Crystal record: In4AlB3Sb4As4 (Imm2)

In4AlB3Sb4As4 was built from InGaPAs (Pmm2; itself made from GaP by substitution) by replacing P by Sb, then replacing Ga by Al, then replacing 75% of the Al by B in an ordered pattern.

How was it computed?
Quantum ESPRESSO relaxed the cell in PBE, with GBRV 1.5 ultrasoft PBE pseudopotentials, cutoffs of 50 Ry for the orbitals and 400 Ry for the density, and Gaussian smearing of 0.1 eV. A copy was also relaxed with the machine-learned potential PET-OMat-S.

Computing times, on virtual CPUs of a shared server
Method | k-points | One run
PBE (Quantum ESPRESSO) | 5×5×5 | 2.7 min on 16 CPUs
PET-OMat-S | n/a | under 1 s on 1 CPU
One run is the wall time to compute the 16-atom cell from scratch, at fixed geometry with those k-points, plus any analysis of its bands, orbitals and charges, which differs between methods.

The density of states is a broadened average over interpolated bands, and can be 20% or more from the value at the Fermi level itself.

Where are the atoms?
{"space_group": "Imm2 (No. 44)", "abc_angstrom": [8.027, 8.251, 12.143], "angles": [90, 90, 90], "sites": [["Sb", "4d", 0, 0.25, 0.5963], ["Sb", "4d", 0, 0.2287, 0.1022], ["B", "2b", 0, 0.5, 0.4951], ["B", "2a", 0, 0, 0.4907], ["B", "2a", 0, 0, 0.9957], ["Al", "2b", 0.5, 0, 0.4892], ["As", "4c", 0.2517, 0, 0.9022], ["As", "4c", 0.2238, 0, 0.3923], ["In", "8e", 0.2495, 0.2531, 0.2608]]}

What is known of its stability?
At 0 K, PET-OMat-S finds no imaginary vibration at the zone centre.

What does the calculation predict?
Property | PBE | PET-OMat-S
Formation energy (eV/atom) | n/a | 0.190
Volume per atom (Å³) | 25.13 | 25.07
Bulk modulus (GPa) | n/a | 56
Density of states within 0.4 eV of E_F (states/eV per atom) | 0.17 | n/a

It has no band gap in PBE.